Computed properties of BaAg2InSe4 (I-42m)

The starting structure is a calculated one from the Alexandria database (agm002185483).

Method
The geometry is from r2SCAN (our DFT code, 500 eV cutoff) under symmetry constraints. Values from PBEsol (our DFT code) and the machine-learned potential PET-MAD-S 1.6 follow a separate relaxation.

Computing times, on virtual CPUs of a shared AMD EPYC server
Method | k-points | One run
r2SCAN (our DFT code) | 8×8×8 | 2.4 min on 1 CPU
r2SCAN (VASP) | 8×8×8 | not given
PBEsol (our DFT code) | 8×8×8 | 1.9 min on 1 CPU
r2SCAN+D3(BJ)-ATM+SOC (our DFT code) | 8×8×8 | 2.9 min on 2 CPUs
r2SCAN-L (VASP) | 8×8×8 | not given
HISS (our DFT code) | 8×8×8 | 81 s on 16 CPUs
HSE06 (our DFT code) | 8×8×8 | 92 s on 16 CPUs
PET-MAD-S 1.6 | n/a | under 1 s on 1 CPU
One run is the wall time to compute the 8-atom cell from scratch, at fixed geometry with those k-points, plus any analysis of its bands, orbitals and charges, which differs between methods.

The density of states is a broadened average over interpolated bands, and can be 20% or more from the value at the Fermi level itself.

Properties
Property | r2SCAN | PBEsol | PET-MAD-S 1.6
Formation energy (eV/atom) | −0.899 | −0.722 | −0.900
Volume per atom (Å³) | 27.41 | 26.25 | 27.50
Bulk modulus (GPa) | n/a | 47 | 44
Density of states at E_F (states/eV per atom) | 0.33 | 0.31 | n/a
Shear modulus (GPa) | n/a | 18 | 16
Debye temperature from elasticity (K) | n/a | 189 | 183
Highest phonon at Γ (cm⁻¹) | n/a | 203 | 204

It has no band gap in r2SCAN, and the states at the Fermi level are mainly Se p and Ag d. It has none in HISS or HSE06 either.

Stability
At 0 K, PBEsol finds no imaginary vibration at the zone centre.

Structure
The crystal is tetragonal (I-42m). Its primitive cell in fractional coordinates:
a, b, c = 6.606, 6.606, 6.606 Å; α, β, γ = 113.19°, 113.19°, 102.27°
Se 0.5204 0.5204 0.4108
Se 0.4796 0.8904 0
Se 0.1096 0.1096 0.5892
Se 0.8904 0.4796 0
Ag 0.75 0.25 0.5
Ag 0.25 0.75 0.5
In 0.5 0.5 0
Ba 0 0 0